Relaxed structures: CsCdF3

Biaxial strain was applied to CsCdF3 in the (001) plane. Positive strain is tensile. Indices refer to the conventional cell of the ordered crystal (Pm-3m). The atoms and the rest of the lattice relaxed, so that the only stress is the imposed one.

CsCdF3 (Pm-3m), relaxed in r2SCAN (VASP):
{"group": "Pm-3m", "cell": {"a": 4.487}, "sites": [["Cd", "1b", 0.5, 0.5, 0.5], ["Cs", "1a", 0, 0, 0], ["F", "3c", 0, 0.5, 0.5]]}

CsCdF3 (Pm-3m), relaxed in rSCAN (GPAW):
{"group": "Pm-3m", "cell": {"a": 4.463}, "sites": [["Cd", "1b", 0.5, 0.5, 0.5], ["Cs", "1a", 0, 0, 0], ["F", "3c", 0, 0.5, 0.5]]}

CsCdF3 (Pm-3m), relaxed in LDA (SIESTA):
{"group": "Pm-3m", "cell": {"a": 4.383}, "sites": [["Cd", "1b", 0.5, 0.5, 0.5], ["Cs", "1a", 0, 0, 0], ["F", "3c", 0, 0.5, 0.5]]}

CsCdF3 (Pm-3m), -1% biaxial strain in the (001) plane, relaxed in r2SCAN (VASP):
{"group": "P4/mmm", "cell": {"a": 4.443, "c": 4.518}, "sites": [["Cd", "1d", 0.5, 0.5, 0.5], ["Cs", "1a", 0, 0, 0], ["F", "1c", 0.5, 0.5, 0], ["F", "2e", 0, 0.5, 0.5]]}

CsCdF3 (Pm-3m), -1% biaxial strain in the (001) plane, relaxed in PBEsol (Quantum ESPRESSO):
{"group": "P4/mmm", "cell": {"a": 4.422, "c": 4.498}, "sites": [["Cd", "1d", 0.5, 0.5, 0.5], ["Cs", "1a", 0, 0, 0], ["F", "1c", 0.5, 0.5, 0], ["F", "2e", 0, 0.5, 0.5]]}

CsCdF3 (Pm-3m), -1% biaxial strain in the (001) plane, relaxed in rSCAN (GPAW):
{"group": "P4/mmm", "cell": {"a": 4.418, "c": 4.495}, "sites": [["Cd", "1d", 0.5, 0.5, 0.5], ["Cs", "1a", 0, 0, 0], ["F", "1c", 0.5, 0.5, 0], ["F", "2e", 0, 0.5, 0.5]]}

CsCdF3 (Pm-3m), -1% biaxial strain in the (001) plane, relaxed in LDA (SIESTA):
{"group": "P4/mmm", "cell": {"a": 4.339, "c": 4.411}, "sites": [["Cd", "1d", 0.5, 0.5, 0.5], ["Cs", "1a", 0, 0, 0], ["F", "1c", 0.5, 0.5, 0], ["F", "2e", 0, 0.5, 0.5]]}

CsCdF3 (Pm-3m), +1% biaxial strain in the (001) plane, relaxed in r2SCAN (VASP):
{"group": "P4/mmm", "cell": {"a": 4.532, "c": 4.457}, "sites": [["Cd", "1d", 0.5, 0.5, 0.5], ["Cs", "1a", 0, 0, 0], ["F", "1c", 0.5, 0.5, 0], ["F", "2e", 0, 0.5, 0.5]]}

CsCdF3 (Pm-3m), +1% biaxial strain in the (001) plane, relaxed in PBEsol (Quantum ESPRESSO):
{"group": "P4/mmm", "cell": {"a": 4.512, "c": 4.437}, "sites": [["Cd", "1d", 0.5, 0.5, 0.5], ["Cs", "1a", 0, 0, 0], ["F", "1c", 0.5, 0.5, 0], ["F", "2e", 0, 0.5, 0.5]]}

CsCdF3 (Pm-3m), +1% biaxial strain in the (001) plane, relaxed in rSCAN (GPAW):
{"group": "P4/mmm", "cell": {"a": 4.508, "c": 4.433}, "sites": [["Cd", "1d", 0.5, 0.5, 0.5], ["Cs", "1a", 0, 0, 0], ["F", "1c", 0.5, 0.5, 0], ["F", "2e", 0, 0.5, 0.5]]}

CsCdF3 (Pm-3m), +1% biaxial strain in the (001) plane, relaxed in LDA (SIESTA):
{"group": "P4/mmm", "cell": {"a": 4.427, "c": 4.356}, "sites": [["Cd", "1d", 0.5, 0.5, 0.5], ["Cs", "1a", 0, 0, 0], ["F", "1c", 0.5, 0.5, 0], ["F", "2e", 0, 0.5, 0.5]]}

CsCdF3 (Pm-3m), +2% biaxial strain in the (001) plane, relaxed in r2SCAN (VASP):
{"group": "P4/mmm", "cell": {"a": 4.577, "c": 4.429}, "sites": [["Cd", "1d", 0.5, 0.5, 0.5], ["Cs", "1a", 0, 0, 0], ["F", "1c", 0.5, 0.5, 0], ["F", "2e", 0, 0.5, 0.5]]}

CsCdF3 (Pm-3m), +2% biaxial strain in the (001) plane, relaxed in PBEsol (Quantum ESPRESSO):
{"group": "P4/mmm", "cell": {"a": 4.556, "c": 4.409}, "sites": [["Cd", "1d", 0.5, 0.5, 0.5], ["Cs", "1a", 0, 0, 0], ["F", "1c", 0.5, 0.5, 0], ["F", "2e", 0, 0.5, 0.5]]}

CsCdF3 (Pm-3m), +2% biaxial strain in the (001) plane, relaxed in rSCAN (GPAW):
{"group": "P4/mmm", "cell": {"a": 4.552, "c": 4.406}, "sites": [["Cd", "1d", 0.5, 0.5, 0.5], ["Cs", "1a", 0, 0, 0], ["F", "1c", 0.5, 0.5, 0], ["F", "2e", 0, 0.5, 0.5]]}

CsCdF3 (Pm-3m), +2% biaxial strain in the (001) plane, relaxed in LDA (SIESTA):
{"group": "P4/mmm", "cell": {"a": 4.471, "c": 4.329}, "sites": [["Cd", "1d", 0.5, 0.5, 0.5], ["Cs", "1a", 0, 0, 0], ["F", "1c", 0.5, 0.5, 0], ["F", "2e", 0, 0.5, 0.5]]}

CsCdF3 (Pm-3m), +2% biaxial strain in the (001) plane, other dimensions held, relaxed in r2SCAN (VASP):
{"group": "P4/mmm", "cell": {"a": 4.577, "c": 4.488}, "sites": [["Cd", "1d", 0.5, 0.5, 0.5], ["Cs", "1a", 0, 0, 0], ["F", "1c", 0.5, 0.5, 0], ["F", "2e", 0, 0.5, 0.5]]}

CsCdF3 (Pm-3m), +2% biaxial strain in the (001) plane, other dimensions held, relaxed in PBEsol (Quantum ESPRESSO):
{"group": "P4/mmm", "cell": {"a": 4.556, "c": 4.467}, "sites": [["Cd", "1d", 0.5, 0.5, 0.5], ["Cs", "1a", 0, 0, 0], ["F", "1c", 0.5, 0.5, 0], ["F", "2e", 0, 0.5, 0.5]]}

CsCdF3 (Pm-3m), +2% biaxial strain in the (001) plane, other dimensions held, relaxed in rSCAN (GPAW):
{"group": "P4/mmm", "cell": {"a": 4.552, "c": 4.463}, "sites": [["Cd", "1d", 0.5, 0.5, 0.5], ["Cs", "1a", 0, 0, 0], ["F", "1c", 0.5, 0.5, 0], ["F", "2e", 0, 0.5, 0.5]]}

CsCdF3 (Pm-3m), +2% biaxial strain in the (001) plane, other dimensions held, relaxed in LDA (SIESTA):
{"group": "P4/mmm", "cell": {"a": 4.471, "c": 4.383}, "sites": [["Cd", "1d", 0.5, 0.5, 0.5], ["Cs", "1a", 0, 0, 0], ["F", "1c", 0.5, 0.5, 0], ["F", "2e", 0, 0.5, 0.5]]}
